Relaxed structures: TiSi3C4

A uniaxial stress strained TiSi3C4 along [0001]. Positive strain is tensile. Indices refer to the conventional cell of the ordered crystal (P3m1). The atoms and the rest of the lattice relaxed, so that the only stress is the imposed one.

TiSi3C4 (P3m1), relaxed in MS-B86bl (VASP):
{"group": "P3m1", "cell": {"a": 3.14, "c": 10.448}, "sites": [["C", "1a", 0, 0, 0.7362], ["C", "1b", "1/3", "2/3", 0.0151], ["C", "1b", "1/3", "2/3", 0.4967], ["C", "1c", "2/3", "1/3", 0.2547], ["Si", "1b", "1/3", "2/3", 0.1957], ["Si", "1b", "1/3", "2/3", 0.68], ["Si", "1c", "2/3", "1/3", 0.4377], ["Ti", "1a", 0, 0, 0.9358]]}

TiSi3C4 (P3m1), +0.8% uniaxial strain along [0001], relaxed in r2SCAN (VASP):
{"group": "P3m1", "cell": {"a": 3.123, "c": 10.483}, "sites": [["C", "1a", 0, 0, 0.7361], ["C", "1b", "1/3", "2/3", 0.0156], ["C", "1b", "1/3", "2/3", 0.4967], ["C", "1c", "2/3", "1/3", 0.255], ["Si", "1b", "1/3", "2/3", 0.1957], ["Si", "1b", "1/3", "2/3", 0.6797], ["Si", "1c", "2/3", "1/3", 0.4376], ["Ti", "1a", 0, 0, 0.9356]]}

TiSi3C4 (P3m1), +0.8% uniaxial strain along [0001], relaxed in PBEsol (VASP):
{"group": "P3m1", "cell": {"a": 3.118, "c": 10.467}, "sites": [["C", "1a", 0, 0, 0.7368], ["C", "1b", "1/3", "2/3", 0.0147], ["C", "1b", "1/3", "2/3", 0.497], ["C", "1c", "2/3", "1/3", 0.2549], ["Si", "1b", "1/3", "2/3", 0.1954], ["Si", "1b", "1/3", "2/3", 0.6803], ["Si", "1c", "2/3", "1/3", 0.4377], ["Ti", "1a", 0, 0, 0.9351]]}

TiSi3C4 (P3m1), +0.8% uniaxial strain along [0001], relaxed in MS-B86bl (VASP):
{"group": "P3m1", "cell": {"a": 3.137, "c": 10.532}, "sites": [["C", "1a", 0, 0, 0.7362], ["C", "1b", "1/3", "2/3", 0.0157], ["C", "1b", "1/3", "2/3", 0.4966], ["C", "1c", "2/3", "1/3", 0.255], ["Si", "1b", "1/3", "2/3", 0.1957], ["Si", "1b", "1/3", "2/3", 0.6795], ["Si", "1c", "2/3", "1/3", 0.4375], ["Ti", "1a", 0, 0, 0.9357]]}

TiSi3C4 (P3m1), +1.6% uniaxial strain along [0001], relaxed in r2SCAN (VASP):
{"group": "P3m1", "cell": {"a": 3.12, "c": 10.566}, "sites": [["C", "1a", 0, 0, 0.7361], ["C", "1b", "1/3", "2/3", 0.0161], ["C", "1b", "1/3", "2/3", 0.4966], ["C", "1c", "2/3", "1/3", 0.2552], ["Si", "1b", "1/3", "2/3", 0.1958], ["Si", "1b", "1/3", "2/3", 0.6792], ["Si", "1c", "2/3", "1/3", 0.4374], ["Ti", "1a", 0, 0, 0.9355]]}

TiSi3C4 (P3m1), +1.6% uniaxial strain along [0001], relaxed in PBEsol (VASP):
{"group": "P3m1", "cell": {"a": 3.115, "c": 10.55}, "sites": [["C", "1a", 0, 0, 0.7369], ["C", "1b", "1/3", "2/3", 0.0153], ["C", "1b", "1/3", "2/3", 0.497], ["C", "1c", "2/3", "1/3", 0.2551], ["Si", "1b", "1/3", "2/3", 0.1955], ["Si", "1b", "1/3", "2/3", 0.6798], ["Si", "1c", "2/3", "1/3", 0.4375], ["Ti", "1a", 0, 0, 0.935]]}

TiSi3C4 (P3m1), +1.6% uniaxial strain along [0001], relaxed in MS-B86bl (VASP):
{"group": "P3m1", "cell": {"a": 3.133, "c": 10.616}, "sites": [["C", "1a", 0, 0, 0.7362], ["C", "1b", "1/3", "2/3", 0.0163], ["C", "1b", "1/3", "2/3", 0.4966], ["C", "1c", "2/3", "1/3", 0.2552], ["Si", "1b", "1/3", "2/3", 0.1958], ["Si", "1b", "1/3", "2/3", 0.6791], ["Si", "1c", "2/3", "1/3", 0.4373], ["Ti", "1a", 0, 0, 0.9356]]}

TiSi3C4 (P3m1), +2.4% uniaxial strain along [0001], relaxed in r2SCAN (VASP):
{"group": "P3m1", "cell": {"a": 3.117, "c": 10.649}, "sites": [["C", "1a", 0, 0, 0.736], ["C", "1b", "1/3", "2/3", 0.0166], ["C", "1b", "1/3", "2/3", 0.4965], ["C", "1c", "2/3", "1/3", 0.2554], ["Si", "1b", "1/3", "2/3", 0.1959], ["Si", "1b", "1/3", "2/3", 0.6788], ["Si", "1c", "2/3", "1/3", 0.4372], ["Ti", "1a", 0, 0, 0.9354]]}

TiSi3C4 (P3m1), +2.4% uniaxial strain along [0001], relaxed in PBEsol (VASP):
{"group": "P3m1", "cell": {"a": 3.111, "c": 10.633}, "sites": [["C", "1a", 0, 0, 0.7368], ["C", "1b", "1/3", "2/3", 0.0158], ["C", "1b", "1/3", "2/3", 0.4969], ["C", "1c", "2/3", "1/3", 0.2554], ["Si", "1b", "1/3", "2/3", 0.1955], ["Si", "1b", "1/3", "2/3", 0.6794], ["Si", "1c", "2/3", "1/3", 0.4373], ["Ti", "1a", 0, 0, 0.9349]]}

TiSi3C4 (P3m1), +2.4% uniaxial strain along [0001], relaxed in MS-B86bl (VASP):
{"group": "P3m1", "cell": {"a": 3.13, "c": 10.699}, "sites": [["C", "1a", 0, 0, 0.7361], ["C", "1b", "1/3", "2/3", 0.0168], ["C", "1b", "1/3", "2/3", 0.4965], ["C", "1c", "2/3", "1/3", 0.2554], ["Si", "1b", "1/3", "2/3", 0.1959], ["Si", "1b", "1/3", "2/3", 0.6787], ["Si", "1c", "2/3", "1/3", 0.4371], ["Ti", "1a", 0, 0, 0.9356]]}

TiSi3C4 (P3m1), +2.4% uniaxial strain along [0001], other dimensions held, relaxed in r2SCAN (VASP):
{"group": "P3m1", "cell": {"a": 3.126, "c": 10.649}, "sites": [["C", "1a", 0, 0, 0.736], ["C", "1b", "1/3", "2/3", 0.0164], ["C", "1b", "1/3", "2/3", 0.4965], ["C", "1c", "2/3", "1/3", 0.2553], ["Si", "1b", "1/3", "2/3", 0.1959], ["Si", "1b", "1/3", "2/3", 0.679], ["Si", "1c", "2/3", "1/3", 0.4373], ["Ti", "1a", 0, 0, 0.9356]]}

TiSi3C4 (P3m1), +2.4% uniaxial strain along [0001], other dimensions held, relaxed in PBEsol (VASP):
{"group": "P3m1", "cell": {"a": 3.122, "c": 10.633}, "sites": [["C", "1a", 0, 0, 0.7368], ["C", "1b", "1/3", "2/3", 0.0156], ["C", "1b", "1/3", "2/3", 0.4969], ["C", "1c", "2/3", "1/3", 0.2552], ["Si", "1b", "1/3", "2/3", 0.1955], ["Si", "1b", "1/3", "2/3", 0.6796], ["Si", "1c", "2/3", "1/3", 0.4374], ["Ti", "1a", 0, 0, 0.9351]]}

TiSi3C4 (P3m1), +2.4% uniaxial strain along [0001], other dimensions held, relaxed in MS-B86bl (VASP):
{"group": "P3m1", "cell": {"a": 3.14, "c": 10.699}, "sites": [["C", "1a", 0, 0, 0.7361], ["C", "1b", "1/3", "2/3", 0.0166], ["C", "1b", "1/3", "2/3", 0.4965], ["C", "1c", "2/3", "1/3", 0.2553], ["Si", "1b", "1/3", "2/3", 0.1959], ["Si", "1b", "1/3", "2/3", 0.6788], ["Si", "1c", "2/3", "1/3", 0.4372], ["Ti", "1a", 0, 0, 0.9357]]}
